Relaxed structures: CV2

Films of CV2 with (10-10) faces were cut to different thicknesses. Each has the bulk's composition, and bare surfaces. The in-plane lattice was held at the bulk's, and all atoms relaxed.

The (10-10) surface of CV2 (P-3m1), 5.0 Å film, relaxed in PBEsol (GPAW):
6
Lattice="2.868 0 0 0 4.4874 0 0 0 17.1397" pbc="T T F"
V 0 1.255 6.773
C 1.434 0.029 7.222
V 0 3.371 8.06
V 1.434 1.117 9.079
C 0 4.459 9.918
V 1.434 3.232 10.366

The (10-10) surface of CV2 (P-3m1), 7.5 Å film, relaxed in PBEsol (GPAW):
9
Lattice="2.868 0 0 0 4.4874 0 0 0 19.6234" pbc="T T F"
V 0 1.313 6.78
C 1.434 0.071 7.198
V 0 3.462 8.083
V 1.434 1.186 9.044
C 0 0 9.812
V 1.434 3.302 10.579
V 0 1.026 11.541
C 1.434 4.416 12.426
V 0 3.175 12.843

The (10-10) surface of CV2 (P-3m1), 9.9 Å film, relaxed in PBEsol (GPAW):
12
Lattice="2.868 0 0 0 4.4874 0 0 0 22.1072" pbc="T T F"
V 0 1.36 6.774
C 1.434 0.117 7.194
V 0 3.502 8.075
V 1.434 1.216 9.039
C 0 0.033 9.812
V 1.434 3.355 10.593
V 0 1.132 11.514
C 1.434 4.454 12.295
V 0 3.271 13.068
V 1.434 0.986 14.032
C 0 4.371 14.913
V 1.434 3.128 15.333

The (10-10) surface of CV2 (P-3m1), 12.4 Å film, relaxed in PBEsol (GPAW):
15
Lattice="2.868 0 0 0 4.4874 0 0 0 24.591" pbc="T T F"
V 0 1.393 6.774
C 1.434 0.146 7.189
V 0 3.532 8.071
V 1.434 1.245 9.034
C 0 0.06 9.808
V 1.434 3.387 10.594
V 0 1.163 11.5
C 1.434 0 12.296
V 0 3.325 13.091
V 1.434 1.1 13.997
C 0 4.427 14.783
V 1.434 3.243 15.557
V 0 0.955 16.52
C 1.434 4.341 17.402
V 0 3.095 17.817
